Li5Sn7 (I4mm)

This crystal was derived from Ir5Sn7 (I4mm) by replacing Ir by Li.

How was it computed?
We optimised the atoms and lattice with plane-wave PBE in VASP, keeping the symmetry. For comparison we relaxed it with the machine-learned potential PET-MAD-S 1.6.

Computing times, on virtual CPUs of a shared server
Method | k-points | One run
PBE (VASP) | 6×6×6 | 3 min on 4 CPUs
PET-MAD-S 1.6 | n/a | under 1 s on 1 CPU
One run is the wall time to compute the 12-atom cell from scratch, at fixed geometry with those k-points, plus any analysis of its bands, orbitals and charges, which differs between methods.

A machine-learned potential finds that this structure, once disturbed, distorts and gains at least 16 meV per atom. The density of states is a broadened average over interpolated bands, and can be 20% or more from the value at the Fermi level itself.

What does the calculation predict?
Property | PBE | PET-MAD-S 1.6
Formation energy (eV/atom) | −0.175 | −0.150
Volume per atom (Å³) | 22.81 | 22.58
Density of states within 0.4 eV of E_F (states/eV per atom) | 0.41 | n/a

It has no band gap in PBE, and the states at the Fermi level are mainly Sn p. Local-orbital vdW-DF in the program SIESTA disagrees on the volume per atom, giving 24.81 Å³.

What is known of its stability?
At 0 K, PET-MAD-S 1.6 finds it unstable, with imaginary vibration at the zone centre (down to 36i cm⁻¹).

Where are the atoms?
The crystal is tetragonal (I4mm). Its primitive cell in extended XYZ format, in Å:
12
Lattice="-3.374 -4.5035 -4.5035 -3.374 4.5035 4.5035 3.374 4.5035 -4.5035" pbc="T T T"
Sn -3.595 2.183 2.183
Sn -0.221 2.321 -2.321
Sn -3.595 2.183 -2.183
Sn -3.595 -2.183 -2.183
Sn -0.275 4.504 0
Sn -0.69 0 0
Sn -0.275 0 -4.504
Li -2.018 2.416 -4.504
Li -2.018 4.504 2.416
Li -2.018 4.504 -2.416
Li -2.018 -2.416 -4.504
Li -3.393 0 0